GaB4P4As (R3m)

This crystal was modelled from GaAl4P4As (R3m; itself made from AlP by substitution) by replacing Al by B.

We optimised the atoms and lattice with plane-wave r2SCAN, keeping the symmetry. For comparison we relaxed it with PBEsol and the machine-learned potential SevenNet-0.

Computing times, on virtual CPUs of a shared Intel Xeon (Granite Rapids) server
Method | k-points | One run
r2SCAN | 10×10×10 | 3.4 min on 2 CPUs
PBEsol | 10×10×10 | 2.4 min on 1 CPU
SevenNet-0 | n/a | under 1 s on 1 CPU
One run is the wall time to compute the 10-atom cell from scratch, at fixed geometry with those k-points, plus any analysis of its bands, orbitals and charges, which differs between methods.

The formation energy's elemental references include orthorhombic P. The density of states is a broadened average over interpolated bands, and can be 20% or more from the value at the Fermi level itself.

The crystal is trigonal (R3m). Its primitive cell in extended XYZ format, in Å:
10
Lattice="3.3616 0 0 -1.6808 -2.9112 0 0 1.9408 -13.9305" pbc="T T T"
B 1.681 -0.97 -13.919
B 0 -1.941 -2.579
B 0 0 -8.55
B 1.681 0.97 -11.133
P 0 -1.941 -0.608
P 1.681 -0.97 -3.206
P 0 0 -6.588
P 1.681 0.97 -9.178
Ga 1.681 -0.97 -5.537
As 1.681 -0.97 -11.837

Property | Method and value
Band gap (eV) | r2SCAN gives 0.08, PBEsol gives 0.00
Formation energy (eV/atom) | r2SCAN gives −0.255, PBEsol gives −0.202, SevenNet-0 gives −0.221
Volume per atom (Å³) | r2SCAN gives 13.63, PBEsol gives 13.44, SevenNet-0 gives 13.64
Bulk modulus (GPa) | SevenNet-0 gives 124
Density of states at E_F (states/eV per atom) | PBEsol gives 0.09
Highest phonon at Γ (cm⁻¹) | r2SCAN gives 776, PBEsol gives 765, SevenNet-0 gives 681

At 0 K, r2SCAN finds no imaginary vibration at the zone centre.